Relaxed structures: TiAuZnGa

In TiAuZnGa, every Au atom was replaced by Cu or Ag. Each began in the structure of TiAuZnGa, and the atoms and the lattice relaxed within its symmetry.

TiAuZnGa (Pmmm), relaxed in r2SCAN+rVV10 (VASP):
{"group": "Pmmm", "cell": {"a": 3.884, "b": 3.903, "c": 4.092}, "sites": [["Au", "1g", 0, 0.5, 0.5], ["Ga", "1f", 0.5, 0.5, 0], ["Ti", "1a", 0, 0, 0], ["Zn", "1d", 0.5, 0, 0.5]]}

TiAuZnGa (Pmmm), relaxed in MS-B86bl (VASP):
{"group": "Pmmm", "cell": {"a": 3.908, "b": 3.915, "c": 4.087}, "sites": [["Au", "1d", 0.5, 0, 0.5], ["Ga", "1f", 0.5, 0.5, 0], ["Ti", "1a", 0, 0, 0], ["Zn", "1g", 0, 0.5, 0.5]]}

TiCuZnGa (Pmmm), relaxed in PBEsol (our DFT code):
{"group": "Pmmm", "cell": {"a": 3.725, "b": 3.803, "c": 3.928}, "sites": [["Cu", "1g", 0, 0.5, 0.5], ["Ga", "1f", 0.5, 0.5, 0], ["Ti", "1a", 0, 0, 0], ["Zn", "1d", 0.5, 0, 0.5]]}

TiCuZnGa (Pmmm), relaxed in r2SCAN+rVV10 (VASP):
{"group": "Pmmm", "cell": {"a": 3.738, "b": 3.812, "c": 3.946}, "sites": [["Cu", "1g", 0, 0.5, 0.5], ["Ga", "1f", 0.5, 0.5, 0], ["Ti", "1a", 0, 0, 0], ["Zn", "1d", 0.5, 0, 0.5]]}

TiCuZnGa (Pmmm), relaxed in MS-B86bl (VASP):
{"group": "Pmmm", "cell": {"a": 3.771, "b": 3.835, "c": 3.956}, "sites": [["Cu", "1g", 0, 0.5, 0.5], ["Ga", "1f", 0.5, 0.5, 0], ["Ti", "1a", 0, 0, 0], ["Zn", "1d", 0.5, 0, 0.5]]}

TiAgZnGa (Pmmm), relaxed in PBEsol (our DFT code):
{"group": "Pmmm", "cell": {"a": 3.668, "b": 3.992, "c": 4.206}, "sites": [["Ag", "1g", 0, 0.5, 0.5], ["Ga", "1f", 0.5, 0.5, 0], ["Ti", "1a", 0, 0, 0], ["Zn", "1d", 0.5, 0, 0.5]]}

TiAgZnGa (Pmmm), relaxed in r2SCAN+rVV10 (VASP):
{"group": "Pmmm", "cell": {"a": 3.634, "b": 4.026, "c": 4.265}, "sites": [["Ag", "1g", 0, 0.5, 0.5], ["Ga", "1f", 0.5, 0.5, 0], ["Ti", "1a", 0, 0, 0], ["Zn", "1d", 0.5, 0, 0.5]]}

TiAgZnGa (Pmmm), relaxed in MS-B86bl (VASP):
{"group": "Pmmm", "cell": {"a": 3.629, "b": 4.072, "c": 4.282}, "sites": [["Ag", "1g", 0, 0.5, 0.5], ["Ga", "1f", 0.5, 0.5, 0], ["Ti", "1a", 0, 0, 0], ["Zn", "1d", 0.5, 0, 0.5]]}

TiCuZnGa (Pmmm), held on the lattice of TiAuZnGa, relaxed in r2SCAN (our DFT code):
{"group": "Pmmm", "cell": {"a": 3.893, "b": 3.91, "c": 4.106}, "sites": [["Cu", "1g", 0, 0.5, 0.5], ["Ga", "1f", 0.5, 0.5, 0], ["Ti", "1a", 0, 0, 0], ["Zn", "1d", 0.5, 0, 0.5]]}

TiCuZnGa (Pmmm), held on the lattice of TiAuZnGa, relaxed in PBEsol (our DFT code):
{"group": "Pmmm", "cell": {"a": 3.867, "b": 3.897, "c": 4.073}, "sites": [["Cu", "1g", 0, 0.5, 0.5], ["Ga", "1f", 0.5, 0.5, 0], ["Ti", "1a", 0, 0, 0], ["Zn", "1d", 0.5, 0, 0.5]]}

TiCuZnGa (Pmmm), held on the lattice of TiAuZnGa, relaxed in r2SCAN+rVV10 (VASP):
{"group": "Pmmm", "cell": {"a": 3.883, "b": 3.903, "c": 4.092}, "sites": [["Cu", "1g", 0, 0.5, 0.5], ["Ga", "1f", 0.5, 0.5, 0], ["Ti", "1a", 0, 0, 0], ["Zn", "1d", 0.5, 0, 0.5]]}

TiCuZnGa (Pmmm), held on the lattice of TiAuZnGa, relaxed in MS-B86bl (VASP):
{"group": "Pmmm", "cell": {"a": 3.909, "b": 3.917, "c": 4.087}, "sites": [["Cu", "1d", 0.5, 0, 0.5], ["Ga", "1f", 0.5, 0.5, 0], ["Ti", "1a", 0, 0, 0], ["Zn", "1g", 0, 0.5, 0.5]]}
